Sc2AlGaO6 (Cm)

Sc2AlGaO6 was derived from InGaO3 (Cm; itself made from Ga2O3 by substitution) by replacing 50% of the Ga by Al in an ordered pattern, then replacing In by Sc.

Method
We optimised the atoms and lattice with plane-wave PBEsol, keeping the symmetry. We then ran r2SCAN on the result. For comparison we relaxed it with the machine-learned potential MACE-MPA-0.

Computing times, on virtual CPUs of a shared Intel Xeon (Granite Rapids) server
Method | k-points | One run
PBEsol | 9×9×4 | 1.8 min on 1 CPU
r2SCAN | 9×9×4 | 66 s on 1 CPU
MACE-MPA-0 | n/a | under 1 s on 1 CPU
One run is the wall time to compute the 10-atom cell from scratch, at fixed geometry with those k-points, plus any analysis of its bands, orbitals and charges, which differs between methods.

Properties
Property | Method and value
Band gap (eV) | PBEsol gives 2.87, r2SCAN gives 3.50
Formation energy (eV/atom) | PBEsol gives −2.968, MACE-MPA-0 gives −3.051
Volume per atom (Å³) | PBEsol gives 10.90, MACE-MPA-0 gives 11.33
Bulk modulus (GPa) | MACE-MPA-0 gives 146
Harmonic-mean electron mass (m_e) | PBEsol gives 0.566

In PBEsol the gap is direct; the valence edge is mainly O p; the conduction edge is mainly Sc d and Ga s.

Stability
At 0 K, MACE-MPA-0 finds no imaginary vibration in a supercell of 80 atoms.

Structure
The crystal is monoclinic (Cm). Its primitive cell in fractional coordinates:
a, b, c = 6.069, 6.069, 6.354 Å; α, β, γ = 106.29°, 106.29°, 29.12°
O 0.484 0.484 0.2259
O 0.5226 0.5226 0.7716
O 0.1635 0.1635 0.525
O 0.8315 0.8315 0.4379
O 0.8004 0.8004 0.884
O 0.1719 0.1719 0.1496
Al 0.6534 0.6534 0.3208
Ga 0.8914 0.8914 0.19
Sc 0.3488 0.3488 0.6683
Sc 0.1325 0.1325 0.8268

Sc has 6 O at 1.96 to 2.44 Å; Al has 6 O at 1.91 to 2.01 Å; Ga has 4 O at 1.85 to 1.93 Å.